LaYSc2Au4Al4 (C2/m)

This crystal was modelled from YScAu2Ga2 (P-3m1) by replacing 50% of the Y by La in an ordered pattern, then replacing Ga by Al.

Method
Our DFT code relaxed the cell in r2SCAN, with our DFT code's soft PAW datasets, plane waves to 500 eV, Gaussian smearing of 0.1 eV. A copy was also relaxed with the hybrid HSE06 (our DFT code) and PBEsol (our DFT code).

Computing times, on virtual CPUs of a shared AMD EPYC server
Method | k-points | One run
r2SCAN (our DFT code) | 7×7×7 | 2.1 min on 2 CPUs
PBEsol (our DFT code) | 7×7×7 | 2.5 min on 1 CPU
r2SCAN+SOC (our DFT code) | 7×7×7 | 2.6 min on 6 CPUs
HSE06 (our DFT code) | 7×7×7 | 1.9 min on 16 CPUs
One run is the wall time to compute the 12-atom cell from scratch, at fixed geometry with those k-points, plus any analysis of its bands, orbitals and charges, which differs between methods.

HSE06 tends to make a metal's bands too wide and its moments too large, so a GGA is often nearer to measurement. The density of states is a broadened average over interpolated bands, and can be 20% or more from the value at the Fermi level itself.

Properties
Formation energy (eV/atom): r2SCAN gives −0.839, HSE06 gives −0.833, PBEsol gives −0.781
Volume per atom (Å³): r2SCAN gives 20.64, HSE06 gives 20.67, PBEsol gives 20.13
Bulk modulus (GPa): PBEsol gives 98
Density of states within 0.4 eV of E_F (states/eV per atom): r2SCAN gives 0.47, HSE06 gives 0.37, PBEsol gives 0.59
Shear modulus (GPa): PBEsol gives 52
Debye temperature from elasticity (K): PBEsol gives 304

It has no band gap in r2SCAN. It has none in HSE06 either. VdW-DF2 in the program VASP disagrees on the volume per atom, giving 22.18 Å³.

Stability
At 0 K, r2SCAN finds no imaginary vibration at the zone centre.

Structure
The crystal is monoclinic (C2/m). Its primitive cell in POSCAR format:
LaYSc2Au4Al4
1.0
-4.4641 0 0
0 7.7584 -0.0034
-2.232 -3.8761 -7.151
Sc Al La Y Au
2 4 1 1 4
Direct
0.2511 0.7445 0.4979
0.7489 0.2555 0.5021
0.3456 0.986 0.3087
0.8535 0.4825 0.2929
0.6544 0.014 0.6913
0.1465 0.5175 0.7071
0 0 0
0.5 0.5 0
0.1437 0.1907 0.7125
0.6456 0.687 0.7088
0.8563 0.8093 0.2875
0.3544 0.313 0.2912